Relaxed structures: ZnO

The amount of Ga in ZnO was varied, by putting it in place of one Zn atom in cells of 36, 16 and 8 atoms. In each cell the atoms and the lattice relaxed.

Ga substituting for Zn in ZnO (P63mc), 5.56% Ga, relaxed in PBE (VASP):
{"group": "R3m", "cell": {"a": 9.872, "c": 15.976}, "sites": [["Ga", "3a", 0, 0, 0.7221], ["O", "3a", 0, 0, 0.262], ["O", "3a", 0, 0, 0.6026], ["O", "3a", 0, 0, 0.9289], ["O", "9b", 0.2113, 0.1056, 0.7603], ["O", "9b", 0.2212, 0.1106, 0.4299], ["O", "9b", 0.2219, 0.4438, 0.7623], ["O", "18c", 0.0004, 0.3334, 0.5955], ["Zn", "3a", 0, 0, 0.0556], ["Zn", "3a", 0, 0, 0.3873], ["Zn", "9b", 0.2212, 0.4423, 0.222], ["Zn", "9b", 0.2218, 0.1109, 0.2216], ["Zn", "9b", 0.2219, 0.1109, 0.8899], ["Zn", "18c", 0.0012, 0.3359, 0.7214]]}

Ga substituting for Zn in ZnO (P63mc), 12.5% Ga, relaxed in PBE (VASP):
16
Lattice="-3.2951 -0.004 -5.3507 3.2951 -0.004 -5.3507 -3.2951 -5.7069 -0.0043" pbc="T T T"
O -3.228 -3.852 -8.655
O -1.648 -0.952 -8.69
Ga -1.648 -4.762 -8.03
Zn -0.02 -1.898 -8
O -1.648 -4.757 -6.105
O -4.943 -4.762 -5.999
O -3.289 -1.907 -5.99
O -0.006 -1.907 -5.99
Zn -3.306 -3.803 -5.364
Zn 0.011 -3.803 -5.364
Zn -1.648 -0.955 -5.348
Zn 1.648 -0.971 -5.346
O -3.363 -3.848 -3.304
O -1.648 -0.874 -3.282
Zn -1.648 -4.777 -2.654
Zn 0.02 -1.894 -2.65

Ga substituting for Zn in ZnO (P63mc), 25% Ga, relaxed in PBE (VASP):
8
Lattice="3.3257 0 0 -1.6628 2.8801 0 0 0 10.7189" pbc="T T T"
O 0 1.92 2.093
Ga 1.663 0.96 2.722
O 1.663 0.96 4.671
Zn 0 1.92 5.41
O 0 1.92 7.391
Zn 1.663 0.96 8.031
O 1.663 0.96 10.068
Zn 0 1.92 10.642
